Computed properties of LaYAl2O6 (Fm-3m)

The starting structure is that of LaAlO3 (Pm-3m), with 1/2 of the La replaced by Y in one ordered arrangement.

We optimised the atoms and lattice with plane-wave PBEsol in VASP, keeping the symmetry. We then ran the hybrid HSE06@PBE (GPAW) and rSCAN (VASP) on the result. For comparison we relaxed it with the machine-learned potential MACE-MPA-0.

Computing times, on virtual CPUs of a shared server
Method | k-points | One run
PBEsol (VASP) | 8×8×8 | not given
rSCAN (VASP) | 8×8×8 | not given
HSE06@PBE (GPAW) | 4×4×4 | 4.5 min on 4 CPUs
MACE-MPA-0 | n/a | under 1 s on 1 CPU
One run is the wall time to compute the 10-atom cell from scratch, at fixed geometry with those k-points, plus any analysis of its bands, orbitals and charges, which differs between methods.

A machine-learned potential finds that this structure, once disturbed, distorts and gains at least 58 meV per atom.

The crystal is cubic (Fm-3m). Its primitive cell in POSCAR format:
LaYAl2O6
1.0
0 3.7264 3.7264
3.7264 0 3.7264
3.7264 3.7264 0
O Al Y La
6 2 1 1
Direct
0.5 0 0.5
0.5 0.5 0
0 0.5 0.5
0 0.5 0
0 0 0.5
0.5 0 0
0.25 0.25 0.25
0.75 0.75 0.75
0 0 0
0.5 0.5 0.5

Al has 6 O at 1.86 Å.

Property | Method and value
Band gap (eV) | PBEsol gives 3.05, HSE06@PBE gives 4.90, rSCAN gives 3.64
Formation energy (eV/atom) | PBEsol gives −3.388, MACE-MPA-0 gives −3.397
Volume per atom (Å³) | PBEsol gives 10.35, MACE-MPA-0 gives 10.71
Bulk modulus (GPa) | MACE-MPA-0 gives 197
Harmonic-mean electron mass (m_e) | PBEsol gives 0.483
Harmonic-mean hole mass (m_e) | PBEsol gives 0.78

In PBEsol the gap is direct; the valence edge is mainly O p; the conduction edge is mainly Y d and La d.

At 0 K, MACE-MPA-0 finds it unstable, with imaginary vibration at the zone centre (down to 225i cm⁻¹).